Y2SeO5 (Aem2)

This crystal was derived from Bi2SeO5 (Aem2) by replacing Bi by Y.

r2SCAN+D3(BJ): meta-GGA DFT (our DFT code), gave the structure
HSE06+D3(BJ): hybrid DFT (VASP), at the r2SCAN+D3(BJ) geometry
rVV10: plane-wave DFT (our DFT code), relaxed for itself

Computing times, on virtual CPUs of a shared AMD EPYC server
Method | k-points | One run
r2SCAN+D3(BJ) (our DFT code) | 2×4×4 | 2.3 min on 4 CPUs
rVV10 (our DFT code) | 2×4×4 | 2.4 min on 2 CPUs
r2SCAN+rVV10 (our DFT code) | 2×4×4 | 2.1 min on 2 CPUs
r2SCANh (our DFT code) | 1×2×2 | 78 s on 2 CPUs
HSE06+D3(BJ) (VASP) | 1×2×2 | not given
One run is the wall time to compute the 32-atom cell from scratch, at fixed geometry with those k-points, plus any analysis of its bands, orbitals and charges, which differs between methods.

A machine-learned potential finds that this structure, once disturbed, distorts and gains at least 16 meV per atom.

{"space_group": "Aem2 (No. 39)", "abc_angstrom": [10.671, 15.867, 5.38], "angles": [90, 90, 90], "sites": [["O", "4a", 0, 0, 0.206], ["O", "4c", 0.2098, 0.25, 0.3281], ["O", "8d", 0.0082, 0.1646, 0.7094], ["O", "8d", 0.2581, 0.0483, 0.1373], ["O", "8d", 0.7162, 0.1528, 0.259], ["O", "8d", 0.4456, 0.1609, 0.1379], ["Se", "8d", 0.6293, 0.0881, 0.4514], ["Y", "4c", 0.1054, 0.25, 0.9713], ["Y", "4c", 0.381, 0.25, 0.4728], ["Y", "8d", 0.108, 0.0853, 0.453]]}

Property | r2SCAN+D3(BJ) | HSE06+D3(BJ) | rVV10
Band gap (eV) | 3.56 | 4.57 | 2.79
Formation energy (eV/atom) | −2.816 | n/a | −2.729
Volume per atom (Å³) | 14.23 | n/a | 14.72
Harmonic-mean electron mass (m_e) | 1.778 | n/a | 1.854
Harmonic-mean hole mass (m_e) | 1.97 | n/a | 1.96

In r2SCAN+D3(BJ) the gap is indirect; the valence edge is mainly O p; the conduction edge is mainly Se p and O p.